Relaxed structures: Fe4N

In Fe4N, every Fe atom was replaced by Mn or Ga. Each began in the structure of Fe4N, and the atoms and the lattice relaxed within its symmetry.

Fe4N (P-43m), unstable to distortion according to a learned potential, relaxed in LDA (VASP):
{"group": "P-43m", "cell": {"a": 3.631}, "sites": [["Fe", "4e", 0.2782, 0.2782, 0.2782], ["N", "1a", 0, 0, 0]]}

Mn4N (P-43m), unstable to distortion according to a learned potential, relaxed in LDA (VASP):
{"group": "P-43m", "cell": {"a": 3.669}, "sites": [["Mn", "4e", 0.279, 0.279, 0.279], ["N", "1a", 0, 0, 0]]}

Ga4N (P-43m), unstable to distortion according to a learned potential, relaxed in LDA (VASP):
{"group": "P-43m", "cell": {"a": 4.259}, "sites": [["Ga", "4e", 0.27, 0.27, 0.27], ["N", "1a", 0, 0, 0]]}

Ga4N (P-43m), held on the lattice of Fe4N, relaxed in LDA (VASP):
{"group": "P-43m", "cell": {"a": 3.631}, "sites": [["Ga", "4e", 0.2782, 0.2782, 0.2782], ["N", "1a", 0, 0, 0]]}
